Relaxed structures: HfZr4N5

The amount of Ti in HfZr4N5 was varied, by putting it in place of one Zr atom (site 1 of 2) in cells of 20 and 10 atoms. In each cell the atoms and the lattice relaxed.

HfZr4N5 (I4/mmm), relaxed in PBEsol (VASP):
{"group": "I4/mmm", "cell": {"a": 3.211, "c": 22.711}, "sites": [["Hf", "2a", 0, 0, 0], ["N", "2b", 0, 0, 0.5], ["N", "4e", 0, 0, 0.0983], ["N", "4e", 0, 0, 0.2995], ["Zr", "4e", 0, 0, 0.1994], ["Zr", "4e", 0, 0, 0.3996]]}

HfZr4N5 (I4/mmm), relaxed in WC (Quantum ESPRESSO):
{"group": "I4/mmm", "cell": {"a": 3.217, "c": 22.751}, "sites": [["Hf", "2a", 0, 0, 0], ["N", "2b", 0, 0, 0.5], ["N", "4e", 0, 0, 0.0985], ["N", "4e", 0, 0, 0.2995], ["Zr", "4e", 0, 0, 0.1995], ["Zr", "4e", 0, 0, 0.3995]]}

HfZr4N5 (I4/mmm), relaxed in BLYP (SIESTA):
{"group": "I4/mmm", "cell": {"a": 3.284, "c": 23.235}, "sites": [["Hf", "2a", 0, 0, 0], ["N", "2b", 0, 0, 0.5], ["N", "4e", 0, 0, 0.0982], ["N", "4e", 0, 0, 0.2994], ["Zr", "4e", 0, 0, 0.1994], ["Zr", "4e", 0, 0, 0.3993]]}

Ti substituting for Zr (site 1 of 2) in HfZr4N5 (I4/mmm), 12.5% Ti, relaxed in r2SCAN (VASP):
20
Lattice="-3.2115 3.2115 0 -3.2115 -3.2115 0 -1.6058 -1.6058 11.3845" pbc="T T T"
Hf -3.212 -3.212 0.049
N -4.817 -1.606 0.05
N -1.606 -1.606 0.009
Hf -3.211 0 0.044
N -3.212 -3.212 2.235
N -3.212 0 2.235
Ti -4.817 -1.606 2.292
Zr -1.606 -1.606 2.284
Zr -3.212 -3.212 4.488
N -4.817 -1.606 4.517
Zr -3.212 0 4.494
N -1.606 -1.606 4.555
N -3.212 -3.212 6.793
Zr -4.817 -1.606 6.847
Zr -1.606 -1.606 6.841
N -3.212 0 6.797
Zr -3.212 -3.212 9.099
Zr -3.212 0 9.098
N -4.817 -1.606 9.172
N -1.606 -1.606 9.176

Ti substituting for Zr (site 1 of 2) in HfZr4N5 (I4/mmm), 12.5% Ti, relaxed in PBEsol (VASP):
20
Lattice="-3.1912 3.1912 0 -3.1913 -3.1913 0 -1.5956 -1.5956 11.2946" pbc="T T T"
Hf -3.191 -3.191 0.043
N -1.596 -1.596 0.01
Hf -3.191 0 0.039
N -4.787 -1.596 0.057
N -3.191 -3.191 2.227
N -3.191 0 2.227
Ti -4.787 -1.596 2.268
Zr -1.596 -1.596 2.264
Zr -3.191 -3.191 4.464
N -4.787 -1.596 4.468
N -1.596 -1.596 4.515
Zr -3.191 0 4.468
N -3.191 -3.191 6.75
Zr -4.787 -1.596 6.781
Zr -1.596 -1.596 6.781
N -3.191 0 6.756
Zr -3.191 -3.191 9.034
Zr -3.191 0 9.036
N -4.787 -1.596 9.082
N -1.596 -1.596 9.087

Ti substituting for Zr (site 1 of 2) in HfZr4N5 (I4/mmm), 12.5% Ti, relaxed in BLYP (SIESTA):
20
Lattice="-3.2626 3.2626 0 -3.264 -3.264 0 -1.632 -1.632 11.564" pbc="T T T"
N -1.632 -1.632 0.009
Hf -3.263 -0.001 0.046
Hf -3.264 -3.264 0.051
N -4.895 -1.633 0.051
N -3.264 -3.264 2.277
Ti -4.895 -1.633 2.335
Zr -1.632 -1.632 2.322
N -3.263 -0.001 2.277
Zr -3.264 -3.264 4.562
N -4.895 -1.633 4.584
N -1.632 -1.632 4.624
Zr -3.263 -0.001 4.57
N -3.264 -3.264 6.908
Zr -4.895 -1.633 6.946
Zr -1.632 -1.632 6.941
N -3.263 -0.001 6.912
Zr -3.264 -3.264 9.244
Zr -3.263 -0.001 9.24
N -4.895 -1.633 9.304
N -1.632 -1.632 9.309

Ti substituting for Zr (site 1 of 2) in HfZr4N5 (I4/mmm), 25% Ti, relaxed in r2SCAN (VASP):
10
Lattice="0 -3.1935 0 -3.1935 0 0 1.5967 -1.5967 -11.304" pbc="T T T"
N 0 -3.193 -11.237
Hf -1.597 -1.597 -11.212
N -1.597 -1.597 -9.077
Ti 0 -3.193 -9.034
Zr -1.597 -1.597 -6.886
N 0 -3.193 -6.845
N -1.597 -1.597 -4.569
Zr 0 -3.193 -4.514
Zr -1.597 -1.597 -2.267
N 0 -3.193 -2.182

Ti substituting for Zr (site 1 of 2) in HfZr4N5 (I4/mmm), 25% Ti, relaxed in PBEsol (VASP):
10
Lattice="0 -3.174 0 -3.174 0 0 1.587 -1.587 -11.2074" pbc="T T T"
N 0 -3.174 -11.133
Hf -1.587 -1.587 -11.127
Ti 0 -3.174 -8.959
N -1.587 -1.587 -8.992
N 0 -3.174 -6.796
Zr -1.587 -1.587 -6.814
Zr 0 -3.174 -4.487
N -1.587 -1.587 -4.516
N 0 -3.174 -2.184
Zr -1.587 -1.587 -2.236

Ti substituting for Zr (site 1 of 2) in HfZr4N5 (I4/mmm), 25% Ti, relaxed in WC (Quantum ESPRESSO):
10
Lattice="0 -3.1804 0 -3.1804 0 0 1.5902 -1.5902 -11.2255" pbc="T T T"
N 0 -3.18 -11.15
Hf -1.59 -1.59 -11.144
Ti 0 -3.18 -8.97
N -1.59 -1.59 -9.004
N 0 -3.18 -6.808
Zr -1.59 -1.59 -6.824
Zr 0 -3.18 -4.498
N -1.59 -1.59 -4.522
N 0 -3.18 -2.191
Zr -1.59 -1.59 -2.241

Ti substituting for Zr (site 1 of 2) in HfZr4N5 (I4/mmm), 25% Ti, relaxed in BLYP (SIESTA):
10
Lattice="0 -3.2464 0 -3.2464 0 0 1.6232 -1.6232 -11.4809" pbc="T T T"
N 0 -3.246 -11.412
Hf -1.623 -1.623 -11.381
Ti 0 -3.246 -9.17
N -1.623 -1.623 -9.214
N 0 -3.246 -6.955
Zr -1.623 -1.623 -6.996
Zr 0 -3.246 -4.597
N -1.623 -1.623 -4.631
Zr -1.623 -1.623 -2.299
N 0 -3.246 -2.231
